Trigonal Pt2AgIn4 from first principles

This crystal was derived from Ni2AuIn4 (R-3m) by replacing Au by Ag, then replacing Ni by Pt.

Method
The DFT code relaxed the cell in r2SCAN, with the DFT code's soft PAW datasets, plane waves to 500 eV, Gaussian smearing of 0.1 eV. A copy was also relaxed with the hybrid HSE06, PBEsol and the machine-learned potential MACE-MPA-0.

Computing times, on virtual CPUs of a shared AMD EPYC server
Method | k-points | One run
r2SCAN | 11×11×11 | 2.6 min on 1 CPU
PBEsol | 11×11×11 | 90 s on 1 CPU
r2SCAN (second run) | 11×11×11 | 74 s on 1 CPU
HISS | 9×9×9 | 38 s on 16 CPUs
HSE06 | 9×9×9 | 52 s on 16 CPUs
MACE-MPA-0 | n/a | under 1 s on 1 CPU
One run is the wall time to compute the 7-atom cell from scratch, at fixed geometry with those k-points, plus any analysis of its bands, orbitals and charges, which differs between methods.

HSE06 tends to make a metal's bands too wide and its moments too large, so a GGA is often nearer to measurement. The density of states is a broadened average over interpolated bands, and can be 20% or more from the value at the Fermi level itself.

Structure
{"space_group": "R-3m (No. 166, hexagonal axes)", "abc_angstrom": [4.344, 4.344, 28.308], "angles": [90, 90, 120], "sites": [["Pt", "6c", 0, 0, 0.098], ["In", "6c", 0, 0, 0.1978], ["In", "6c", 0, 0, 0.3894], ["Ag", "3a", 0, 0, 0]]}

Properties
Property | r2SCAN | HSE06 | PBEsol | MACE-MPA-0
Formation energy (eV/atom) | −0.428 | −0.445 | −0.328 | −0.358
Volume per atom (Å³) | 22.03 | 22.22 | 21.53 | 22.95
Bulk modulus (GPa) | 85 | 76 | 91 | 65
Density of states at E_F (states/eV per atom) | 0.40 | 0.34 | 0.42 | n/a
Shear modulus (GPa) | 22 | n/a | 22 | 19
Debye temperature from elasticity (K) | 176 | n/a | 176 | 164
Highest phonon at Γ (cm⁻¹) | n/a | 157 | 173 | 154

It has no band gap in r2SCAN. It has none in HISS or HSE06 either.

Stability
At 0 K, PBEsol finds no imaginary vibration at the zone centre.